Trigonal PdAuAl4 from first principles

The starting structure is that of AuAl2 (Fm-3m), with half of the Au replaced by Pd in one ordered arrangement.

Method
Structure relaxed by PBE in the program Quantum ESPRESSO. Relaxed separately: the machine-learned potential PET-OMAD-S.

Computing times, on virtual CPUs of a shared server
Method | k-points | One run
PBE (Quantum ESPRESSO) | 10×10×10 | 81 s on 6 CPUs
PET-OMAD-S | n/a | under 1 s on 1 CPU
One run is the wall time to compute the 6-atom cell from scratch, at fixed geometry with those k-points, plus any analysis of its bands, orbitals and charges, which differs between methods.

The density of states is a broadened average over interpolated bands, and can be 20% or more from the value at the Fermi level itself.

Properties
Method | Formation energy (eV/atom) | Volume per atom (Å³) | Bulk modulus (GPa) | Density of states at E_F (states/eV per atom)
PBE | −0.524 | 18.05 | n/a | 0.34
PET-OMAD-S | −0.533 | 17.52 | 108 | n/a

It has no band gap in PBE.

Stability
At 0 K, PET-OMAD-S finds no imaginary vibration in a supercell of 24 atoms.

Structure
The crystal is trigonal (R-3m). Its primitive cell in JSON:
{"lattice_angstrom": [[-4.2374, 0.0, 0.0], [2.1187, -3.6697, 0.0], [2.1187, 1.2232, 6.9632]], "species": ["Al", "Al", "Al", "Al", "Pd", "Au"], "fractional": [[0.7447, 0.3723, 0.117], [0.2431, 0.1215, 0.3646], [0.7569, 0.8785, 0.6354], [0.2553, 0.6277, 0.883], [0.0, 0.0, 0.0], [0.0, 0.5, 0.5]]}